Monoclinic AuAs3O8 from first principles

AuAs3O8 was modelled from CuAs3O8 (C2/m) by replacing Cu by Au.

How was it computed?
r2SCAN: meta-GGA DFT (VASP), gave the structure
HSE06: hybrid DFT (VASP), at the r2SCAN geometry
PBEsol: plane-wave DFT (VASP), relaxed for itself

Computing times, on virtual CPUs of a shared Intel Xeon server
Method | k-points | One run
r2SCAN (VASP) | 5×5×4 | not given
r2SCAN (GPAW) | 5×5×4 | 11 min on 8 CPUs
PBEsol (VASP) | 5×5×4 | not given
MS2 (GPAW) | 5×5×4 | 15 min on 8 CPUs
MGGAC (VASP) | 5×5×4 | not given
HSE03 (VASP) | 3×3×2 | not given
HSE06 (VASP) | 3×3×2 | not given
One run is the wall time to compute the 12-atom cell from scratch, at fixed geometry with those k-points, plus any analysis of its bands, orbitals and charges, which differs between methods.

A machine-learned potential finds that this structure, once disturbed, distorts and gains at least 25 meV per atom.

Where are the atoms?
data_AuAs3O8
_symmetry_space_group_name_H-M 'C2/m'
_symmetry_Int_Tables_number 12
_cell_length_a 8.083
_cell_length_b 5.23
_cell_length_c 8.276
_cell_angle_alpha 90
_cell_angle_beta 98.73
_cell_angle_gamma 90
loop_
_atom_site_label
_atom_site_fract_x
_atom_site_fract_y
_atom_site_fract_z
O1 0.2191 0 0.4759
O2 0.2388 0 0.117
O3 0.0401 0.2421 0.6613
Au1 0 0 0
As1 0 0 0.5
As2 0.3256 0 0.3112

What does the calculation predict?
Property | Method and value
Band gap (eV) | r2SCAN gives 0.95, HSE06 gives 1.83, PBEsol gives 0.54
Formation energy (eV/atom) | r2SCAN gives −1.020, PBEsol gives −0.941
Volume per atom (Å³) | r2SCAN gives 14.41, PBEsol gives 14.56
Harmonic-mean electron mass (m_e) | r2SCAN gives 0.633, PBEsol gives 0.657

In r2SCAN the gap is indirect; the valence edge is mainly Au d; the conduction edge is mainly O p and As s. In GPAW, r2SCAN gives a formation energy of −0.936 eV/atom.

What is known of its stability?
At 0 K, PBEsol finds it unstable, with imaginary vibration at the zone centre (down to 83i cm⁻¹).